Relaxed structures: Al4AsPSb2

Hydrostatic pressure was applied to Al4AsPSb2. The atoms and the lattice relaxed at each pressure.

Al4AsPSb2 (Pm), at 1.5 GPa, relaxed in PBE (VASP):
{"group": "Pm", "cell": {"a": 5.841, "b": 4.153, "c": 8.336, "beta": 90.02}, "sites": [["Al", "1a", 0.0304, 0, 0.3879], ["Al", "1a", 0.9766, 0, 0.8585], ["Al", "1b", 0.4762, 0.5, 0.1487], ["Al", "1b", 0.5128, 0.5, 0.605], ["As", "1a", 0.7496, 0, 0.6099], ["P", "1b", 0.2493, 0.5, 0.3859], ["Sb", "1a", 0.7523, 0, 0.1353], ["Sb", "1b", 0.2528, 0.5, 0.8687]]}

Al4AsPSb2 (Pm), at 3 GPa, relaxed in PBE (VASP):
{"group": "Pm", "cell": {"a": 5.797, "b": 4.123, "c": 8.279, "beta": 90.03}, "sites": [["Al", "1a", 0.031, 0, 0.3879], ["Al", "1a", 0.976, 0, 0.8582], ["Al", "1b", 0.4757, 0.5, 0.1489], ["Al", "1b", 0.5132, 0.5, 0.6052], ["As", "1a", 0.7494, 0, 0.6094], ["P", "1b", 0.2488, 0.5, 0.3863], ["Sb", "1a", 0.7526, 0, 0.1353], ["Sb", "1b", 0.2533, 0.5, 0.8688]]}

Al4AsPSb2 (Pm), at 4.5 GPa, relaxed in PBE (VASP):
{"group": "Pm", "cell": {"a": 5.756, "b": 4.097, "c": 8.227, "beta": 90.03}, "sites": [["Al", "1a", 0.0315, 0, 0.3878], ["Al", "1a", 0.9756, 0, 0.8579], ["Al", "1b", 0.4753, 0.5, 0.1492], ["Al", "1b", 0.5135, 0.5, 0.6053], ["As", "1a", 0.7491, 0, 0.6089], ["P", "1b", 0.2483, 0.5, 0.3867], ["Sb", "1a", 0.753, 0, 0.1353], ["Sb", "1b", 0.2537, 0.5, 0.8689]]}
